Ag8O3S (P-42m)

This crystal was modelled from Cu8O3S (P-42m; itself made from Cu2O by substitution) by replacing Cu by Ag.

Method
VASP relaxed the cell in PBEsol, with PBE PAW potentials (O, S, Ag), a 520 eV cutoff, Gaussian smearing of 0.02 eV. That geometry also served for the hybrid PBEsol0 (VASP). A copy was also relaxed with the machine-learned potential MACE-MPA-0.

Computing times, on virtual CPUs of a shared server
Method | k-points | One run
PBEsol (VASP) | 5×5×3 | 3 min on 1 CPU
PBEsol0 (VASP) | 3×3×2 | 7.1 min on 8 CPUs
MACE-MPA-0 | n/a | under 1 s on 1 CPU
One run is the wall time to compute the 12-atom cell from scratch, at fixed geometry with those k-points, plus any analysis of its bands, orbitals and charges, which differs between methods.

The formation energy's elemental references include the S8 molecule.

Structure
Tetragonal, P-42m (No. 111), with a = 4.722 Å, c = 10.188 Å
O 2g (0, 0, 0.2717), 1b (1/2, 1/2, 1/2)
S 1d (1/2, 1/2, 0)
Ag 4n (0.243, 0.757, 0.1475), 4n (0.249, 0.249, 0.3869)

Properties
Property | PBEsol | PBEsol0 | MACE-MPA-0
Band gap (eV) | 0.25 | 2.12 | n/a
Formation energy (eV/atom) | −0.056 | n/a | −0.167
Volume per atom (Å³) | 18.93 | n/a | 20.63
Bulk modulus (GPa) | n/a | n/a | 57
Highest TO phonon at Γ (cm⁻¹) | 562 | n/a | 475

The PBEsol gap is so narrow that the bands may be crossed or inverted.

Stability
At 0 K, PBEsol finds a vibration that is very soft or unstable.